Crystal record: GaAl3N3Bi (P3m1)

This crystal was built from GaAl3N3Sb (P3m1; itself made from AlN by substitution) by replacing Sb by Bi.

Method
r2SCAN+rVV10: meta-GGA DFT (our DFT code), gave the structure
rVV10: plane-wave DFT (our DFT code), relaxed for itself
LDA: plane-wave DFT (VASP), relaxed for itself
BEEF-vdW: plane-wave DFT (VASP), relaxed for itself

Computing times, on virtual CPUs of a shared AMD EPYC server
Method | k-points | One run
r2SCAN+rVV10 (our DFT code) | 15×15×3 | 65 s on 1 CPU
r2SCAN+rVV10 (VASP) | 15×15×3 | not given
rVV10 (our DFT code) | 15×15×3 | 43 s on 1 CPU
LDA (VASP) | 15×15×3 | not given
BEEF-vdW (VASP) | 15×15×3 | not given
r2SCAN (VASP) | 15×15×3 | not given
HSE06 (our DFT code) | 12×12×3 | 78 s on 6 CPUs
HISS+SOC (our DFT code) | 12×12×3 | 2.6 min on 16 CPUs
One run is the wall time to compute the 8-atom cell from scratch, at fixed geometry with those k-points, plus any analysis of its bands, orbitals and charges, which differs between methods.

BEEF-vdW is a GGA with nonlocal correlation for dispersion forces, fitted with surface chemistry in mind. The density of states is a broadened average over interpolated bands, and can be 20% or more from the value at the Fermi level itself.

Structure
The crystal is trigonal (P3m1). Its primitive cell in extended XYZ format, in Å:
8
Lattice="3.129 0 0 -1.5645 2.7098 0 0 0 13.948" pbc="T T T"
N 1.565 0.903 1.662
N 0 0 13.142
N 1.565 0.903 10.684
Al 0 0 2.235
Al 0 0 11.233
Al 1.565 0.903 13.7
Ga 1.565 0.903 8.653
Bi 0 0 5.083

Stability
At 0 K, r2SCAN+rVV10 finds no imaginary vibration at the zone centre, though rVV10 finds almost no stiffness against one strain.

Properties
Method | Formation energy (eV/atom) | Volume per atom (Å³) | Density of states at E_F (states/eV per atom) | Highest phonon at Γ (cm⁻¹)
r2SCAN+rVV10 | −1.025 | 14.78 | 0.14 | 774
rVV10 | −0.937 | 15.35 | 0.17 | 722
LDA | −1.091 | 14.36 | 0.17 | n/a
BEEF-vdW | −0.849 | 15.47 | 0.17 | n/a

It has no band gap in r2SCAN+rVV10. It has none in HSE06 or HISS+SOC either.